Hexagonal TaCu from first principles

The starting structure is that of SnCu (P6_3/mmc), with Sn replaced by Ta.

Method
VASP relaxed the cell in PBE, with PBE PAW potentials (Cu, Ta_pv), a 500 eV cutoff, Gaussian smearing of 0.1 eV. A copy was also relaxed with the machine-learned potential PET-OMat-S.

Computing times, on virtual CPUs of a shared server
Method | k-points | One run
PBE (VASP) | 11×11×8 | not given
r2SCAN (GPAW) | 11×11×8 | 3.4 min on 2 CPUs
PET-OMat-S | n/a | under 1 s on 1 CPU
One run is the wall time to compute the 4-atom cell from scratch, at fixed geometry with those k-points, plus any analysis of its bands, orbitals and charges, which differs between methods.

A machine-learned potential finds that this structure, once disturbed, distorts and gains at least 426 meV per atom. The density of states is a broadened average over interpolated bands, and can be 20% or more from the value at the Fermi level itself. The orbitals' densities at the program's own Fermi level add up to more than the PBE density of states. Two such values in three are over 10% too low, and some by half. The Fermi velocity is from interpolated bands, which at times puts it 10 to 20% too low.

Structure
The crystal is hexagonal, P63/mmc (No. 194), with a = 4.032 Å, c = 4.687 Å. Its sites are Cu 2a (0, 0, 0); Ta 2c (1/3, 2/3, 1/4).

Properties
Property | Method and value
Formation energy (eV/atom) | PBE gives 0.607, PET-OMat-S gives 0.618
Volume per atom (Å³) | PBE gives 16.50, PET-OMat-S gives 16.40
Density of states at E_F (states/eV per atom) | PBE gives 0.44
Mean Fermi velocity (10⁵ m/s) | PBE gives 3.4

It has no band gap in PBE, and the states at the Fermi level are mainly Ta d. With 15×15×11 k-points in place of 11×11×8, PBE gives a mean Fermi velocity of 3.9 × 10⁵ m/s. The force field EAM has no result, as it relaxes the crystal to another structure.

Stability
At 0 K, PET-OMat-S finds it unstable against strain. In PBE another structure, of space group Pm-3m, lies 404 meV/atom lower.